Crystal record: HfRu3B (Pm-3m)

HfRu3B was derived from HfRh3B (Pm-3m) by replacing Rh by Ru.

How was it computed?
Structure relaxed by r2SCAN in our DFT code. Also run on that structure: RPA@r2SCAN (VASP). Relaxed separately: the hybrid HSE06 (our DFT code) and PBEsol (our DFT code).

Computing times, on virtual CPUs of a shared AMD EPYC server
Method | k-points | One run
r2SCAN (our DFT code) | 9×9×9 | 26 s on 1 CPU
r2SCAN (GPAW) | 9×9×9 | not given
PBEsol (our DFT code) | 9×9×9 | 12 s on 1 CPU
MS2 (VASP) | 9×9×9 | not given
mBEEF (VASP) | 9×9×9 | not given
HSE06 (our DFT code) | 9×9×9 | 33 s on 6 CPUs
RPA@r2SCAN (VASP) | n/a | not given
PBEsol+DMFT (w2dynamics) | 16×16×16 | not given
One run is the wall time to compute the 5-atom cell from scratch, at fixed geometry with those k-points, plus any analysis of its bands, orbitals and charges, which differs between methods. The RPA's time for a cell covers about twenty starts of its program, on the primitive cell and several k-meshes, which count as one run. DMFT's k-points and times are for primitive cells, which can have fewer atoms, and one run covers its bands and all the iterations of its loop.

The RPA's numerical error is about 5 meV per atom in a crystal with a clear gap and 15 in one without, or at times three times that, so it doesn't resolve smaller differences. HSE06 tends to make a metal's bands too wide and its moments too large, so a GGA is often nearer to measurement. The density of states is a broadened average over interpolated bands, and can be 20% or more from the value at the Fermi level itself.

What does the calculation predict?
Property | r2SCAN | HSE06 | PBEsol | RPA@r2SCAN
Formation energy (eV/atom) | −0.520 | −0.666 | −0.463 | −0.469
Volume per atom (Å³) | 13.69 | 13.53 | 13.50 | n/a
Bulk modulus (GPa) | n/a | 270 | 263 | n/a
Density of states at E_F (states/eV per atom) | 0.45 | 0.26 | 0.57 | n/a
Shear modulus (GPa) | n/a | 175 | 157 | n/a
Debye temperature from elasticity (K) | n/a | 527 | 499 | n/a
Highest phonon at Γ (cm⁻¹) | 638 | 656 | 655 | n/a

It has no band gap in r2SCAN, and the states at the Fermi level are mainly Ru d. It has none in HSE06 either. Dynamical mean-field theory (PBEsol+DMFT in w2dynamics; U = 4.7 eV and J = 0.62 eV on Ru d) describes the paramagnet at 600 K. Such results depend on U and J. The paramagnet is a Fermi liquid. It has a mass enhancement of 1.2 and no large unscreened d moment.

What is known of its stability?
At 0 K, r2SCAN finds no imaginary vibration at the zone centre.

Where are the atoms?
The crystal is cubic (Pm-3m). Its primitive cell in fractional coordinates:
a, b, c = 4.091, 4.091, 4.091 Å; α, β, γ = 90°, 90°, 90°
B 0.5 0.5 0.5
Ru 0 0.5 0.5
Ru 0.5 0 0.5
Ru 0.5 0.5 0
Hf 0 0 0